Computed properties of SrFeCr2O8 (P-3m1)

The starting structure is a calculated one from the Alexandria database (agm004880896).

The geometry is from r2SCAN (our DFT code, 500 eV cutoff) under symmetry constraints. Single-point runs followed with the hybrid HSE06 (our DFT code). Values from PBEsol (our DFT code) follow a separate relaxation.

Computing times, on virtual CPUs of a shared AMD EPYC server
Method | k-points | One run
r2SCAN (our DFT code) | 6×6×5 | 63 s on 1 CPU
r2SCAN (VASP) | 6×6×5 | not given
PBEsol (our DFT code) | 6×6×5 | 44 s on 1 CPU
r2SCAN (our DFT code, second run) | 6×6×5 | 64 s on 1 CPU
mTASK (VASP) | 6×6×5 | not given
HSE06 (our DFT code) | 6×6×5 | 82 s on 8 CPUs
PBEsol+DMFT (w2dynamics) | 8×8×6 | not given
One run is the wall time to compute the 12-atom cell from scratch, at fixed geometry with those k-points, plus any analysis of its bands, orbitals and charges, which differs between methods. DMFT's k-points and times are for primitive cells, which can have fewer atoms, and one run covers its bands and all the iterations of its loop.

r2SCAN tends to overstate a metal's moments. HSE06 tends to make a metal's bands too wide and its moments too large, so a GGA is often nearer to measurement. Bulk SrFeCr2O8 was computed with parallel spins. At its relaxed geometry under PBEsol, the lower of two antiparallel starts ends within 15 meV per magnetic atom, so the true order is left open. The k-mesh alone can make changes of about 3% in the density of states, so its trend here is hardly resolved.

The crystal is trigonal (P-3m1). Its primitive cell in POSCAR format:
SrFeCr2O8
1.0
2.7025 0 4.6809
2.7025 0 -4.6809
0 6.7544 0
O Cr Fe Sr
8 2 1 1
Direct
0.3333 0.6667 0.9966
0.6667 0.3333 0.0034
0.1649 0.8351 0.315
0.8351 0.1649 0.685
0.1649 0.3299 0.315
0.8351 0.6701 0.685
0.6701 0.8351 0.315
0.3299 0.1649 0.685
0.3333 0.6667 0.2367
0.6667 0.3333 0.7633
0 0 0.5
0 0 0

Formation energy (eV/atom): r2SCAN gives −2.130, PBEsol gives −2.004
Spin moment per atom (μB): r2SCAN gives 0.33, HSE06 gives 0.33, PBEsol gives 0.33
Volume per atom (Å³): r2SCAN gives 14.24, PBEsol gives 14.00
Bulk modulus (GPa): PBEsol gives 75

It has no band gap in r2SCAN, and the states at the Fermi level are mainly Fe d and Cr d. It has none in HSE06 either. The hybrid HSE12s in our DFT code has no result, as its electronic state failed the program's own checks. Dynamical mean-field theory (PBEsol+DMFT in w2dynamics; U = 5.7 eV and J = 0.7 eV on Cr d; U = 7.2 eV and J = 0.82 eV on Fe d; a static U of 8 eV on O p) describes the paramagnet at 600 K. Such results depend on U and J, and some true Mott insulators stay metals. The paramagnet is a metal whose carriers scatter off the localised d electrons of Fe, so no mass enhancement is given. It has unscreened d moments of up to 4.6 μB.

At 0 K, PBEsol finds it unstable, with imaginary vibration at the zone centre (down to 44i cm⁻¹).